Relaxed structures: Al2AsP

In Al2AsP, one P atom in 8 (site 2 of 2) was replaced by Ge, Se or Sn. All runs used one cell of 32 atoms, in which the atoms and the lattice relaxed.

Ge substituting for P (site 2 of 2) in Al2AsP (P3m1), 1 in 8, relaxed in LDA (VASP):
{"group": "P3m1", "cell": {"a": 7.824, "c": 12.965}, "sites": [["Al", "1a", 0, 0, 0.2494], ["Al", "1a", 0, 0, 0.7549], ["Al", "1b", "1/3", "2/3", 0.5078], ["Al", "1b", "1/3", "2/3", 0.9894], ["Al", "3d", 0.0024, 0.5012, 0.2474], ["Al", "3d", 0.3348, 0.1674, 0.9934], ["Al", "3d", 0.3386, 0.1693, 0.5033], ["Al", "3d", 0.5009, 0.0017, 0.7499], ["As", "1a", 0, 0, 0.0603], ["As", "1b", "1/3", "2/3", 0.3181], ["As", "3d", 0.0024, 0.5012, 0.0595], ["As", "3d", 0.3366, 0.1683, 0.3147], ["Ge", "1a", 0, 0, 0.5687], ["P", "1b", "1/3", "2/3", 0.8067], ["P", "3d", 0.3355, 0.1677, 0.8116], ["P", "3d", 0.5004, 0.0007, 0.566]]}

Se substituting for P (site 2 of 2) in Al2AsP (P3m1), 1 in 8, relaxed in LDA (VASP):
{"group": "P3m1", "cell": {"a": 7.865, "c": 12.799}, "sites": [["Al", "1a", 0, 0, 0.2506], ["Al", "1a", 0, 0, 0.7594], ["Al", "1b", "1/3", "2/3", 0.5062], ["Al", "1b", "1/3", "2/3", 0.9919], ["Al", "3d", 0.0005, 0.5002, 0.2492], ["Al", "3d", 0.001, 0.5005, 0.751], ["Al", "3d", 0.3332, 0.1666, 0.9924], ["Al", "3d", 0.3539, 0.177, 0.5054], ["As", "1a", 0, 0, 0.0591], ["As", "1b", "1/3", "2/3", 0.3154], ["As", "3d", 0.0001, 0.5, 0.0583], ["As", "3d", 0.3342, 0.1671, 0.3158], ["P", "1b", "1/3", "2/3", 0.8074], ["P", "3d", 0.0031, 0.5015, 0.5663], ["P", "3d", 0.3346, 0.1673, 0.8072], ["Se", "1a", 0, 0, 0.5649]]}

Sn substituting for P (site 2 of 2) in Al2AsP (P3m1), 1 in 8, relaxed in LDA (VASP):
{"group": "P3m1", "cell": {"a": 7.857, "c": 13.028}, "sites": [["Al", "1a", 0, 0, 0.2504], ["Al", "1a", 0, 0, 0.7672], ["Al", "1b", "1/3", "2/3", 0.5066], ["Al", "1b", "1/3", "2/3", 0.988], ["Al", "3d", 0.0039, 0.5019, 0.246], ["Al", "3d", 0.336, 0.168, 0.9956], ["Al", "3d", 0.3544, 0.1772, 0.4981], ["Al", "3d", 0.5013, 0.0026, 0.7507], ["As", "1a", 0, 0, 0.0608], ["As", "1b", "1/3", "2/3", 0.3177], ["As", "3d", 0.0043, 0.5022, 0.0591], ["As", "3d", 0.3385, 0.1692, 0.3112], ["P", "1b", "1/3", "2/3", 0.8055], ["P", "3d", 0.3385, 0.1692, 0.8145], ["P", "3d", 0.5, 0, 0.5664], ["Sn", "1a", 0, 0, 0.5709]]}
